Relaxed structures: FePt

Biaxial strain was applied to FePt in the (001) plane. Positive strain is tensile. The atoms and the rest of the lattice relaxed, so that the only stress is the imposed one.

FePt (P4/mmm), -1.6% biaxial strain in the (001) plane, spin-polarized, relaxed in PBE (VASP):
{"group": "P4/mmm", "cell": {"a": 2.68, "c": 3.827}, "sites": [["Fe", "1a", 0, 0, 0], ["Pt", "1d", 0.5, 0.5, 0.5]]}

FePt (P4/mmm), -0.8% biaxial strain in the (001) plane, spin-polarized, relaxed in PBE (VASP):
{"group": "P4/mmm", "cell": {"a": 2.702, "c": 3.799}, "sites": [["Fe", "1a", 0, 0, 0], ["Pt", "1d", 0.5, 0.5, 0.5]]}

FePt (P4/mmm), +0.8% biaxial strain in the (001) plane, spin-polarized, relaxed in PBE (VASP):
{"group": "P4/mmm", "cell": {"a": 2.746, "c": 3.741}, "sites": [["Fe", "1a", 0, 0, 0], ["Pt", "1d", 0.5, 0.5, 0.5]]}

FePt (P4/mmm), +1.6% biaxial strain in the (001) plane, spin-polarized, relaxed in PBE (VASP):
{"group": "P4/mmm", "cell": {"a": 2.767, "c": 3.709}, "sites": [["Fe", "1a", 0, 0, 0], ["Pt", "1d", 0.5, 0.5, 0.5]]}

FePt (P4/mmm), +1.6% biaxial strain in the (001) plane, other dimensions held, spin-polarized, relaxed in PBE (VASP):
{"group": "P4/mmm", "cell": {"a": 2.767, "c": 3.77}, "sites": [["Fe", "1a", 0, 0, 0], ["Pt", "1d", 0.5, 0.5, 0.5]]}
